Relaxed structures: CuInSe2

In CuInSe2, a fraction x of the In atoms was replaced by Ga. Every composition used one cell of 8 atoms with 2 of these sites, and the atoms and the lattice relaxed.

CuInSe2 (I-42m), relaxed in PBEsol (GPAW):
{"group": "I-42m", "cell": {"a": 5.722, "c": 12.405}, "sites": [["Cu", "4e", 0, 0, 0.1001], ["In", "4d", 0, 0.5, 0.25], ["Se", "8i", 0.221, 0.221, 0.6165]]}

CuInSe2 (I-42m), relaxed in LDA+U (VASP):
{"group": "I-42m", "cell": {"a": 5.674, "c": 12.016}, "sites": [["Cu", "4e", 0, 0, 0.0995], ["In", "4d", 0, 0.5, 0.25], ["Se", "8i", 0.2212, 0.2212, 0.6132]]}

CuInSe2 (I-42m), relaxed in OFR2 (VASP):
{"group": "I-42m", "cell": {"a": 5.747, "c": 12.471}, "sites": [["Cu", "4e", 0, 0, 0.0992], ["In", "4d", 0, 0.5, 0.25], ["Se", "8i", 0.2233, 0.2233, 0.6177]]}

CuInSe2 (I-42m), relaxed in MS2 (GPAW):
{"group": "I-42m", "cell": {"a": 5.77, "c": 12.492}, "sites": [["Cu", "4e", 0, 0, 0.3994], ["In", "4d", 0, 0.5, 0.25], ["Se", "8i", 0.2237, 0.2237, 0.1187]]}

Cu2InGaSe4 (I-4), relaxed in LDA+U (VASP):
{"group": "I-4", "cell": {"a": 5.559, "c": 11.878}, "sites": [["Cu", "4e", 0, 0, 0.1002], ["Ga", "2c", 0, 0.5, 0.25], ["In", "2d", 0, 0.5, 0.75], ["Se", "8g", 0.2024, 0.7674, 0.3812]]}

Cu2InGaSe4 (I-4), relaxed in OFR2 (VASP):
{"group": "I-4", "cell": {"a": 5.622, "c": 12.306}, "sites": [["Cu", "4e", 0, 0, 0.0997], ["Ga", "2c", 0, 0.5, 0.25], ["In", "2d", 0, 0.5, 0.75], ["Se", "8g", 0.204, 0.7653, 0.377]]}

Cu2InGaSe4 (I-4), relaxed in MS2 (GPAW):
{"group": "I-4", "cell": {"a": 5.654, "c": 12.364}, "sites": [["Cu", "4e", 0, 0, 0.1008], ["Ga", "2c", 0, 0.5, 0.25], ["In", "2d", 0, 0.5, 0.75], ["Se", "8g", 0.2058, 0.7654, 0.3761]]}

CuGaSe2 (I-42m), relaxed in HSE06 (VASP) (doubtful: two programs disagree under PBEsol):
{"group": "I-42m", "cell": {"a": 5.551, "c": 12.793}, "sites": [["Cu", "4e", 0, 0, 0.1018], ["Ga", "4d", 0, 0.5, 0.25], ["Se", "8i", 0.2174, 0.2174, 0.6347]]}

CuGaSe2 (I-42m), relaxed in LDA+U (VASP):
{"group": "I-42m", "cell": {"a": 5.439, "c": 11.844}, "sites": [["Cu", "4e", 0, 0, 0.0997], ["Ga", "4d", 0, 0.5, 0.25], ["Se", "8i", 0.2138, 0.2138, 0.6246]]}

CuGaSe2 (I-42m), relaxed in OFR2 (VASP):
{"group": "I-42m", "cell": {"a": 5.494, "c": 12.278}, "sites": [["Cu", "4e", 0, 0, 0.4008], ["Ga", "4d", 0, 0.5, 0.25], ["Se", "8i", 0.2155, 0.2155, 0.1287]]}

CuGaSe2 (I-42m), relaxed in MS2 (GPAW):
{"group": "I-42m", "cell": {"a": 5.532, "c": 12.34}, "sites": [["Cu", "4e", 0, 0, 0.1], ["Ga", "4d", 0, 0.5, 0.25], ["Se", "8i", 0.2166, 0.2166, 0.6293]]}

CuGaSe2 (I-42m), relaxed in ωB97X (VASP):
{"group": "I-42m", "cell": {"a": 5.574, "c": 13.03}, "sites": [["Cu", "4e", 0, 0, 0.1018], ["Ga", "4d", 0, 0.5, 0.25], ["Se", "8i", 0.2201, 0.2201, 0.6379]]}
